Relaxed structures: Ag2SbAlS4

One point defect at a time was put into Ag2SbAlS4: S vacancy (site 4 of 4); Sb vacancy. The perfect cell has 32 atoms. Its lattice was held, and the atoms relaxed.

A neutral S vacancy (site 4 of 4) in Ag2SbAlS4 (P1), 32-atom cell, relaxed in PBEsol:
31
Lattice="-5.4815 5.7632 -0.146 -2.4162 -7.6285 5.7901 8.3231 3.7757 5.7377" pbc="T T T"
S 1.477 0.968 1.213
S -1.303 4.304 1.32
Ag 0.084 2.609 2.538
Ag -5.267 2.693 2.473
Al -2.602 5.583 2.549
Al -2.52 0.033 2.653
S 1.601 4.425 3.546
S -3.931 -1.263 3.923
S 4.015 1.425 3.907
S -1.454 -4.409 4.023
S 1.548 -1.42 4.065
S -1.634 1.555 4.117
Sb 0.58 6.275 5.052
Sb 0.589 0.733 5.202
Sb -5.028 0.539 5.292
Ag 3.123 3.609 5.325
Ag -2.37 -1.712 5.813
Ag 2.359 -2.746 6.066
S 4.67 -0.953 6.742
S 4.58 5.003 6.83
S -0.586 -0.585 6.966
S 1.892 2.3 7.069
S 6.98 2.316 7.266
Al 0.833 -2.065 8.121
Al 0.463 3.619 8.132
Ag 3.337 0.571 8.193
Ag 2.31 -4.243 8.295
S 4.453 -3.411 9.438
S 1.674 -0.543 9.74
Sb 3.699 -1.403 10.976
Ag 0.477 1.376 11.047

A neutral Sb vacancy in Ag2SbAlS4 (P1), 32-atom cell, relaxed in PBEsol:
31
Lattice="-5.4815 5.7632 -0.146 -2.4162 -7.6285 5.7901 8.3231 3.7757 5.7377" pbc="T T T"
Al -2.481 5.647 2.337
Ag -0.108 2.727 2.435
Ag -5.218 2.704 2.519
Al -2.604 -0.1 2.561
S 1.719 -1.424 3.708
S 1.422 4.389 3.796
S -3.938 -1.379 3.893
S -1.435 1.202 3.939
S -1.503 -4.359 3.967
S 3.888 1.367 4.036
Sb -4.971 0.675 5.127
Ag -2.333 3.189 5.194
Sb 0.388 6.267 5.173
Ag 2.789 3.157 5.477
Ag -2.177 -1.083 5.624
S -3.319 -2.942 6.848
S 4.28 4.685 6.817
S -0.823 -6.448 6.946
S 4.544 -0.984 6.854
S -0.522 -0.293 7.128
S 1.457 1.984 7.145
S 1.622 -3.312 7.21
S 7.021 2.22 7.189
Ag 3.223 0.611 8.24
Al 0.407 3.597 8.221
Ag -2.404 0.816 8.254
Al 0.432 -1.882 8.426
S 4.38 -3.219 9.751
S 1.627 -0.497 9.908
Ag 0.588 1.541 11.198
Sb 3.451 -1.476 11.307
